Relaxed structures: W2SO9

In W2SO9, every W atom was replaced by Cr or Te. Each began in the structure of W2SO9, and the atoms and the lattice relaxed within its symmetry.

Cr2SO9 (Cmmm), spin-polarized, unstable to distortion according to a learned potential, relaxed in PBE (VASP):
{"group": "Cmmm", "cell": {"a": 6.892, "b": 11.578, "c": 3.568}, "sites": [["Cr", "4e", 0.25, 0.25, 0], ["O", "2c", 0, 0.5, 0.5], ["O", "4f", 0.25, 0.25, 0.5], ["O", "4i", 0, 0.2086, 0], ["O", "8p", 0.1708, 0.4056, 0], ["S", "2b", 0, 0.5, 0]]}

Te2SO9 (Cmmm), unstable to distortion according to a learned potential, relaxed in PBE (VASP):
{"group": "Cmmm", "cell": {"a": 7.134, "b": 12.019, "c": 3.799}, "sites": [["O", "2c", 0, 0.5, 0.5], ["O", "4f", 0.25, 0.25, 0.5], ["O", "4i", 0, 0.1847, 0], ["O", "8p", 0.1716, 0.4093, 0], ["S", "2b", 0, 0.5, 0], ["Te", "4e", 0.25, 0.25, 0]]}

Te2SO9 (Cmmm), held on the lattice of W2SO9, relaxed in PBE (VASP):
{"group": "Cmmm", "cell": {"a": 7.288, "b": 11.712, "c": 3.769}, "sites": [["O", "2c", 0, 0.5, 0.5], ["O", "4f", 0.25, 0.25, 0.5], ["O", "4i", 0, 0.1853, 0], ["O", "8p", 0.1685, 0.4087, 0], ["S", "2b", 0, 0.5, 0], ["Te", "4e", 0.25, 0.25, 0]]}
